Crystal record: WCr4Al (F-43m)

The starting structure is a calculated one from the Alexandria database (agm003204346).

Method
Our DFT code relaxed the cell in r2SCAN, with our DFT code's soft PAW datasets, plane waves to 500 eV, Gaussian smearing of 0.1 eV. A copy was also relaxed with the hybrid HSE06 (our DFT code), PBEsol (our DFT code) and the machine-learned potential PET-OMat-S.

Computing times, on virtual CPUs of a shared Intel Xeon server
Method | k-points | One run
r2SCAN (our DFT code) | 9×9×9 | 49 s on 1 CPU
r2SCAN (VASP) | 9×9×9 | not given
PBEsol (our DFT code) | 9×9×9 | 26 s on 1 CPU
MGGAC (VASP) | 9×9×9 | not given
revTPSS (VASP) | 9×9×9 | not given
HSE06 (our DFT code) | 7×7×7 | 91 s on 2 CPUs
RPA@PBEsol (VASP) | n/a | not given
PET-OMat-S | n/a | under 1 s on 1 CPU
PBEsol+DMFT (w2dynamics) | 16×16×16 | not given
One run is the wall time to compute the 6-atom cell from scratch, at fixed geometry with those k-points, plus any analysis of its bands, orbitals and charges, which differs between methods. The RPA's time for a cell covers about twenty starts of its program, on the primitive cell and several k-meshes, which count as one run. DMFT's k-points and times are for primitive cells, which can have fewer atoms, and one run covers its bands and all the iterations of its loop.

The properties listed below are for a state with no moment on Cr. HSE06 tends to make a metal's bands too wide and its moments too large, so a GGA is often nearer to measurement. The density of states is a broadened average over interpolated bands, and can be 20% or more from the value at the Fermi level itself.

Structure
data_WCr4Al
_symmetry_space_group_name_H-M 'F-43m'
_symmetry_Int_Tables_number 216
_cell_length_a 6.72
_cell_length_b 6.72
_cell_length_c 6.72
_cell_angle_alpha 90
_cell_angle_beta 90
_cell_angle_gamma 90
loop_
_atom_site_label
_atom_site_fract_x
_atom_site_fract_y
_atom_site_fract_z
Al1 0.25 0.25 0.25
Cr1 0.1247 0.1247 0.6247
W1 0 0 0

Stability
At 0 K, PBEsol finds no imaginary vibration at the zone centre. In r2SCAN it is unstable against its elements. The RPA's numerical error is about 5 meV per atom in a crystal with a clear gap and 15 in one without (40 in a magnetic metal), or at times three times that, so it doesn't resolve smaller differences. Its formation energies count from magnetic elements whose own energies can be 0.1 to 0.2 eV per atom off. In RPA@PBEsol (VASP), at the r2SCAN geometry and so with some strain energy, this crystal's formation energy from the elements is 0.010 eV/atom.

Properties
Property | r2SCAN | HSE06 | PBEsol | PET-OMat-S
Formation energy (eV/atom) | 0.132 | 0.669 | −0.049 | −0.040
Volume per atom (Å³) | 12.65 | 12.44 | 12.48 | 12.90
Bulk modulus (GPa) | n/a | n/a | n/a | 239
Density of states at E_F (states/eV per atom) | 0.53 | 0.38 | 0.60 | n/a
Highest phonon at Γ (cm⁻¹) | n/a | n/a | 434 | 417

It has no band gap in r2SCAN, and the states at the Fermi level are mainly Cr d. It has none in HSE06 either. Dynamical mean-field theory (PBEsol+DMFT in w2dynamics; U = 4.5 eV and J = 0.7 eV on Cr d) describes the paramagnet at 600 K. Such results depend on U and J. The paramagnet is a Fermi liquid. It has a mass enhancement of 1.2 and no large unscreened d moment.